Relaxed structures: SnSi2O6

In SnSi2O6, a fraction x of the Sn atoms was replaced by Ge. Every composition used one cell of 18 atoms with 2 of these sites, and the atoms and the lattice relaxed.

SnGeSi4O12 (C2), relaxed in PBE (VASP):
{"group": "C2", "cell": {"a": 9.689, "b": 8.788, "c": 5.374, "beta": 110.05}, "sites": [["Ge", "2a", 0, 0.8911, 0], ["O", "4c", 0.1129, 0.9255, 0.3695], ["O", "4c", 0.1179, 0.07, 0.9039], ["O", "4c", 0.1365, 0.7619, 0.952], ["O", "4c", 0.1383, 0.4977, 0.7124], ["O", "4c", 0.1488, 0.5041, 0.2202], ["O", "4c", 0.1526, 0.2404, 0.4568], ["Si", "4c", 0.1973, 0.588, 0.9928], ["Si", "4c", 0.2012, 0.4155, 0.5021], ["Sn", "2b", 0, 0.1031, 0.5]]}

GeSi2O6 (C2/c), relaxed in PBE (VASP):
{"group": "C2/c", "cell": {"a": 9.497, "b": 8.561, "c": 5.316, "beta": 110.08}, "sites": [["Ge", "4e", 0, 0.0995, 0.75], ["O", "8f", 0.111, 0.0741, 0.1326], ["O", "8f", 0.142, 0.4961, 0.4619], ["O", "8f", 0.1422, 0.2316, 0.7153], ["Si", "8f", 0.1994, 0.4106, 0.7504]]}
